Relaxed structures: RuPt

Films of RuPt with (110) faces were cut to different thicknesses. Each has the bulk's composition, and bare surfaces. Indices refer to the conventional cell of the ordered crystal (P4/mmm). On the cubic axes of the simpler crystal in which Ru and Pt aren't told apart, (110) is of the type {100}. The in-plane lattice was held at the bulk's, and all atoms relaxed.

RuPt (P4/mmm), relaxed in vdW-DF3-opt1 (Quantum ESPRESSO):
{"group": "P4/mmm", "cell": {"a": 2.711, "c": 3.89}, "sites": [["Pt", "1a", 0, 0, 0], ["Ru", "1d", 0.5, 0.5, 0.5]]}

The (110) surface of RuPt (P4/mmm), 5.7 Å film, relaxed in r2SCAN (VASP):
6
Lattice="3.907 0 0 0 3.8389 0 0 0 16.8152" pbc="T T F"
Pt 0 1.919 6.547
Ru 1.954 0 6.583
Pt 0 0 8.408
Ru 1.954 1.919 8.408
Ru 1.954 0 10.232
Pt 0 1.919 10.268

The (110) surface of RuPt (P4/mmm), 5.7 Å film, relaxed in PBEsol (GPAW):
6
Lattice="3.875 0 0 0 3.8193 0 0 0 16.8152" pbc="T T F"
Ru 1.938 0 6.589
Pt 0 1.91 6.553
Pt 0 0 8.408
Ru 1.938 1.91 8.408
Ru 1.938 0 10.226
Pt 0 1.91 10.262

The (110) surface of RuPt (P4/mmm), 5.7 Å film, relaxed in vdW-DF3-opt1 (Quantum ESPRESSO):
6
Lattice="3.8903 0 0 0 3.8334 0 0 0 16.8152" pbc="T T F"
Pt 0 1.917 6.542
Ru 1.945 0 6.583
Pt 0 0 8.408
Ru 1.945 1.917 8.408
Ru 1.945 0 10.232
Pt 0 1.917 10.273

The (110) surface of RuPt (P4/mmm), 5.7 Å film, relaxed in vdW-DF-cx (SIESTA):
6
Lattice="3.8863 0 0 0 3.8309 0 0 0 16.8152" pbc="T T F"
Pt 0 1.915 6.543
Ru 1.943 0 6.578
Pt 0 0 8.408
Ru 1.943 1.915 8.408
Ru 1.943 0 10.237
Pt 0 1.915 10.272

The (110) surface of RuPt (P4/mmm), 7.6 Å film, relaxed in r2SCAN (VASP):
8
Lattice="3.907 0 0 0 3.8389 0 0 0 18.7228" pbc="T T F"
Pt 0 1.919 6.499
Ru 1.954 0 6.594
Ru 1.954 1.919 8.278
Pt 0 0 8.422
Pt 0 1.919 10.301
Ru 1.954 0 10.445
Ru 1.954 1.919 12.129
Pt 0 0 12.223

The (110) surface of RuPt (P4/mmm), 7.6 Å film, relaxed in PBEsol (GPAW):
8
Lattice="3.875 0 0 0 3.8193 0 0 0 18.7228" pbc="T T F"
Pt 0 1.91 6.519
Ru 1.938 0 6.602
Ru 1.938 1.91 8.304
Pt 0 0 8.421
Pt 0 1.91 10.302
Ru 1.938 0 10.419
Ru 1.938 1.91 12.121
Pt 0 0 12.204

The (110) surface of RuPt (P4/mmm), 7.6 Å film, relaxed in vdW-DF3-opt1 (Quantum ESPRESSO):
8
Lattice="3.8903 0 0 0 3.8334 0 0 0 18.7228" pbc="T T F"
Pt 0 1.917 6.499
Ru 1.945 0 6.593
Ru 1.945 1.917 8.296
Pt 0 0 8.42
Pt 0 1.917 10.303
Ru 1.945 0 10.427
Ru 1.945 1.917 12.129
Pt 0 0 12.223

The (110) surface of RuPt (P4/mmm), 7.6 Å film, relaxed in vdW-DF-cx (SIESTA):
8
Lattice="3.8863 0 0 0 3.8309 0 0 0 18.7228" pbc="T T F"
Pt 0 1.915 6.507
Ru 1.943 0 6.587
Ru 1.943 1.915 8.31
Pt 0 0 8.423
Pt 0 1.915 10.3
Ru 1.943 0 10.412
Ru 1.943 1.915 12.136
Pt 0 0 12.216

The (110) surface of RuPt (P4/mmm), 9.5 Å film, relaxed in r2SCAN (VASP):
10
Lattice="3.907 0 0 0 3.8389 0 0 0 20.6303" pbc="T T F"
Pt 0 1.919 6.511
Ru 1.954 0 6.577
Ru 1.954 1.919 8.312
Pt 0 0 8.413
Ru 1.954 0 10.315
Pt 0 1.919 10.315
Pt 0 0 12.217
Ru 1.954 1.919 12.318
Ru 1.954 0 14.054
Pt 0 1.919 14.12

The (110) surface of RuPt (P4/mmm), 9.5 Å film, relaxed in PBEsol (GPAW):
10
Lattice="3.875 0 0 0 3.8193 0 0 0 20.6303" pbc="T T F"
Pt 0 1.91 6.531
Ru 1.938 0 6.59
Ru 1.938 1.91 8.334
Pt 0 0 8.417
Ru 1.938 0 10.315
Pt 0 1.91 10.315
Pt 0 0 12.213
Ru 1.938 1.91 12.297
Ru 1.938 0 14.041
Pt 0 1.91 14.1

The (110) surface of RuPt (P4/mmm), 9.5 Å film, relaxed in vdW-DF3-opt1 (Quantum ESPRESSO):
10
Lattice="3.8903 0 0 0 3.8334 0 0 0 20.6303" pbc="T T F"
Pt 0 1.917 6.511
Ru 1.945 0 6.577
Ru 1.945 1.917 8.324
Pt 0 0 8.411
Ru 1.945 0 10.315
Pt 0 1.917 10.315
Pt 0 0 12.219
Ru 1.945 1.917 12.307
Ru 1.945 0 14.053
Pt 0 1.917 14.119

The (110) surface of RuPt (P4/mmm), 9.5 Å film, relaxed in vdW-DF-cx (SIESTA):
10
Lattice="3.8863 0 0 0 3.8309 0 0 0 20.6303" pbc="T T F"
Pt 0 1.915 6.516
Ru 1.943 0 6.575
Ru 1.943 1.915 8.332
Pt 0 0 8.416
Ru 1.943 0 10.315
Pt 0 1.915 10.315
Pt 0 0 12.215
Ru 1.943 1.915 12.298
Ru 1.943 0 14.056
Pt 0 1.915 14.115

The (110) surface of RuPt (P4/mmm), 11.4 Å film, relaxed in r2SCAN (VASP):
12
Lattice="3.907 0 0 0 3.8389 0 0 0 22.5379" pbc="T T F"
Pt 0 1.919 6.507
Ru 1.954 0 6.565
Ru 1.954 1.919 8.314
Pt 0 0 8.395
Ru 1.954 0 10.323
Pt 0 1.919 10.301
Pt 0 0 12.237
Ru 1.954 1.919 12.215
Pt 0 1.919 14.143
Ru 1.954 0 14.224
Pt 0 0 16.031
Ru 1.954 1.919 15.973

The (110) surface of RuPt (P4/mmm), 11.4 Å film, relaxed in PBEsol (GPAW):
12
Lattice="3.875 0 0 0 3.8193 0 0 0 22.5379" pbc="T T F"
Pt 0 1.91 6.532
Ru 1.938 0 6.586
Ru 1.938 1.91 8.338
Pt 0 0 8.408
Ru 1.938 0 10.327
Pt 0 1.91 10.307
Pt 0 0 12.231
Ru 1.938 1.91 12.211
Pt 0 1.91 14.13
Ru 1.938 0 14.2
Pt 0 0 16.006
Ru 1.938 1.91 15.952

The (110) surface of RuPt (P4/mmm), 11.4 Å film, relaxed in vdW-DF3-opt1 (Quantum ESPRESSO):
12
Lattice="3.8903 0 0 0 3.8334 0 0 0 22.5379" pbc="T T F"
Pt 0 1.917 6.507
Ru 1.945 0 6.568
Ru 1.945 1.917 8.325
Pt 0 0 8.398
Ru 1.945 0 10.323
Pt 0 1.917 10.303
Pt 0 0 12.235
Ru 1.945 1.917 12.215
Pt 0 1.917 14.14
Ru 1.945 0 14.213
Pt 0 0 16.031
Ru 1.945 1.917 15.97

The (110) surface of RuPt (P4/mmm), 11.4 Å film, relaxed in vdW-DF-cx (SIESTA):
12
Lattice="3.8863 0 0 0 3.8309 0 0 0 22.5379" pbc="T T F"
Pt 0 1.915 6.516
Ru 1.943 0 6.566
Ru 1.943 1.915 8.338
Pt 0 0 8.405
Ru 1.943 0 10.321
Pt 0 1.915 10.305
Pt 0 0 12.233
Ru 1.943 1.915 12.217
Pt 0 1.915 14.133
Ru 1.943 0 14.2
Pt 0 0 16.022
Ru 1.943 1.915 15.972
